Relaxed structures: Sn3GeSe4

Films of Sn3GeSe4 were cut with (010) or (110) faces. Each has the bulk's composition, and bare surfaces. Indices refer to the conventional cell of the ordered crystal (P2/c). On the cubic axes of the simpler crystal in which Ge and Sn aren't told apart, (010) is of the type {110} and (110) is of the type {210}. The in-plane lattice was held at the bulk's, and all atoms relaxed.

The (010) surface of Sn3GeSe4 (P2/c), 16.6 Å film, relaxed in PBEsol:
32
Lattice="7.1656 0.0006 0 -2.3911 6.7622 0 0 0 27.4636" pbc="T T F"
Sn 1.791 0 6.515
Se -0.532 1.785 6.501
Sn 4.179 3.382 6.498
Se 1.724 4.978 6.501
Ge 0.596 3.381 8.196
Sn 5.374 0 8.298
Se 2.941 1.741 8.36
Se -1.749 5.021 8.36
Sn 1.791 0 10.649
Se 6.51 1.729 10.612
Se 1.847 5.034 10.612
Ge 4.179 3.382 10.796
Sn 5.374 0 12.506
Se 3.033 1.76 12.532
Sn 0.596 3.381 12.524
Se 5.325 5.003 12.532
Se -0.55 1.76 14.931
Sn 4.179 3.382 14.939
Se 1.742 5.002 14.931
Sn 1.791 0 14.958
Ge 0.596 3.381 16.667
Sn 5.374 0 16.814
Se 2.927 1.729 16.851
Se -1.735 5.034 16.851
Se 6.524 1.741 19.103
Se 1.833 5.022 19.103
Sn 1.791 0 19.166
Ge 4.179 3.382 19.267
Sn 5.374 0 20.948
Se 3.051 1.785 20.963
Sn 0.596 3.381 20.965
Se 5.306 4.978 20.963

The (110) surface of Sn3GeSe4 (P2/c), 10.5 Å film, relaxed in PBEsol:
32
Lattice="7.1656 0.0004 0 -2.3911 10.6868 0 0 0 22.2907" pbc="T T F"
Se 2.905 3.515 6.592
Sn 1.835 0.77 6.715
Sn 4.117 6.148 6.681
Se -1.809 8.836 6.762
Sn 5.213 2.473 7.802
Se -0.708 5.22 7.757
Se 1.712 10.383 7.83
Ge 0.3 7.897 7.955
Sn 1.793 4.002 9.029
Ge 4.309 9.282 9.023
Se 0.598 1.264 9.131
Se 2.992 6.77 9.118
Se 4.184 2.95 10.334
Sn 5.337 5.629 10.348
Se -0.64 8.305 10.311
Sn 3.012 0.266 10.385
Sn 6.545 1.861 11.906
Sn 1.829 7.185 11.943
Se 0.641 4.509 11.98
Se 2.983 9.864 11.957
Se 1.793 0.863 13.16
Se 4.174 6.044 13.172
Ge 2.857 3.532 13.267
Sn -1.792 8.811 13.261
Ge -0.299 4.916 14.335
Se 5.454 2.431 14.461
Se 0.709 7.593 14.533
Sn 1.953 10.341 14.489
Se 1.81 3.977 15.528
Sn 0.557 1.357 15.576
Sn 3.049 6.666 15.61
Se 4.261 9.299 15.699
